Relaxed structures: Al3NPAs

In Al3NPAs, every Al atom was replaced by B, Ga or In. Each began in the structure of Al3NPAs, and the atoms and the lattice relaxed within its symmetry.

Al3NPAs (P3m1), relaxed in r2SCAN (VASP):
{"group": "P3m1", "cell": {"a": 3.696, "c": 17.783}, "sites": [["Al", "1a", 0, 0, 0.2098], ["Al", "1a", 0, 0, 0.4574], ["Al", "1a", 0, 0, 0.8344], ["Al", "1c", "2/3", "1/3", 0.0165], ["Al", "1c", "2/3", "1/3", 0.3313], ["Al", "1c", "2/3", "1/3", 0.6522], ["As", "1a", 0, 0, 0.0712], ["As", "1c", "2/3", "1/3", 0.5138], ["N", "1a", 0, 0, 0.3517], ["N", "1c", "2/3", "1/3", 0.2289], ["P", "1a", 0, 0, 0.7001], ["P", "1c", "2/3", "1/3", 0.8826]]}

B3NPAs (P3m1), unstable to distortion according to a learned potential, relaxed in r2SCAN (VASP):
{"group": "P3m1", "cell": {"a": 3.085, "c": 15.178}, "sites": [["As", "1a", 0, 0, 0.059], ["As", "1c", "2/3", "1/3", 0.5236], ["B", "1a", 0, 0, 0.195], ["B", "1a", 0, 0, 0.4687], ["B", "1a", 0, 0, 0.8336], ["B", "1c", "2/3", "1/3", 0.0068], ["B", "1c", "2/3", "1/3", 0.3289], ["B", "1c", "2/3", "1/3", 0.6597], ["N", "1a", 0, 0, 0.3643], ["N", "1c", "2/3", "1/3", 0.2278], ["P", "1a", 0, 0, 0.7038], ["P", "1c", "2/3", "1/3", 0.8786]]}

B3NPAs (P3m1), unstable to distortion according to a learned potential, relaxed in PBE (Quantum ESPRESSO):
{"group": "P3m1", "cell": {"a": 3.098, "c": 15.247}, "sites": [["As", "1a", 0, 0, 0.0592], ["As", "1c", "2/3", "1/3", 0.5236], ["B", "1a", 0, 0, 0.1955], ["B", "1a", 0, 0, 0.4677], ["B", "1a", 0, 0, 0.8336], ["B", "1c", "2/3", "1/3", 0.0064], ["B", "1c", "2/3", "1/3", 0.3289], ["B", "1c", "2/3", "1/3", 0.66], ["N", "1a", 0, 0, 0.3642], ["N", "1c", "2/3", "1/3", 0.2281], ["P", "1a", 0, 0, 0.7041], ["P", "1c", "2/3", "1/3", 0.8786]]}

Ga3NPAs (P3m1), relaxed in PBE (Quantum ESPRESSO):
{"group": "P3m1", "cell": {"a": 3.741, "c": 18.383}, "sites": [["As", "1a", 0, 0, 0.0637], ["As", "1c", "2/3", "1/3", 0.5224], ["Ga", "1a", 0, 0, 0.2], ["Ga", "1a", 0, 0, 0.466], ["Ga", "1a", 0, 0, 0.833], ["Ga", "1c", "2/3", "1/3", 0.0089], ["Ga", "1c", "2/3", "1/3", 0.3316], ["Ga", "1c", "2/3", "1/3", 0.6567], ["N", "1a", 0, 0, 0.3587], ["N", "1c", "2/3", "1/3", 0.2255], ["P", "1a", 0, 0, 0.7034], ["P", "1c", "2/3", "1/3", 0.8799]]}

In3NPAs (P3m1), relaxed in r2SCAN (VASP):
{"group": "P3m1", "cell": {"a": 4.022, "c": 19.636}, "sites": [["As", "1a", 0, 0, 0.0654], ["As", "1c", "2/3", "1/3", 0.5215], ["In", "1a", 0, 0, 0.2009], ["In", "1a", 0, 0, 0.4669], ["In", "1a", 0, 0, 0.8331], ["In", "1c", "2/3", "1/3", 0.0107], ["In", "1c", "2/3", "1/3", 0.3328], ["In", "1c", "2/3", "1/3", 0.6554], ["N", "1a", 0, 0, 0.3554], ["N", "1c", "2/3", "1/3", 0.224], ["P", "1a", 0, 0, 0.703], ["P", "1c", "2/3", "1/3", 0.881]]}

In3NPAs (P3m1), relaxed in PBE (Quantum ESPRESSO):
{"group": "P3m1", "cell": {"a": 4.055, "c": 19.912}, "sites": [["As", "1a", 0, 0, 0.065], ["As", "1c", "2/3", "1/3", 0.5223], ["In", "1a", 0, 0, 0.2011], ["In", "1a", 0, 0, 0.4661], ["In", "1a", 0, 0, 0.8329], ["In", "1c", "2/3", "1/3", 0.0096], ["In", "1c", "2/3", "1/3", 0.3327], ["In", "1c", "2/3", "1/3", 0.656], ["N", "1a", 0, 0, 0.3558], ["N", "1c", "2/3", "1/3", 0.2245], ["P", "1a", 0, 0, 0.7035], ["P", "1c", "2/3", "1/3", 0.8805]]}

Ga3NPAs (P3m1), held on the lattice of Al3NPAs, relaxed in r2SCAN (VASP):
{"group": "P3m1", "cell": {"a": 3.697, "c": 17.771}, "sites": [["As", "1a", 0, 0, 0.0641], ["As", "1c", "2/3", "1/3", 0.5213], ["Ga", "1a", 0, 0, 0.2003], ["Ga", "1a", 0, 0, 0.4667], ["Ga", "1a", 0, 0, 0.8338], ["Ga", "1c", "2/3", "1/3", 0.0109], ["Ga", "1c", "2/3", "1/3", 0.3319], ["Ga", "1c", "2/3", "1/3", 0.6565], ["N", "1a", 0, 0, 0.3568], ["N", "1c", "2/3", "1/3", 0.2245], ["P", "1a", 0, 0, 0.7028], ["P", "1c", "2/3", "1/3", 0.8804]]}

Ga3NPAs (P3m1), held on the lattice of Al3NPAs, relaxed in PBE (Quantum ESPRESSO):
{"group": "P3m1", "cell": {"a": 3.726, "c": 17.927}, "sites": [["As", "1a", 0, 0, 0.0643], ["As", "1c", "2/3", "1/3", 0.5214], ["Ga", "1a", 0, 0, 0.201], ["Ga", "1a", 0, 0, 0.4662], ["Ga", "1a", 0, 0, 0.8337], ["Ga", "1c", "2/3", "1/3", 0.0104], ["Ga", "1c", "2/3", "1/3", 0.332], ["Ga", "1c", "2/3", "1/3", 0.6567], ["N", "1a", 0, 0, 0.3566], ["N", "1c", "2/3", "1/3", 0.2246], ["P", "1a", 0, 0, 0.7029], ["P", "1c", "2/3", "1/3", 0.8802]]}
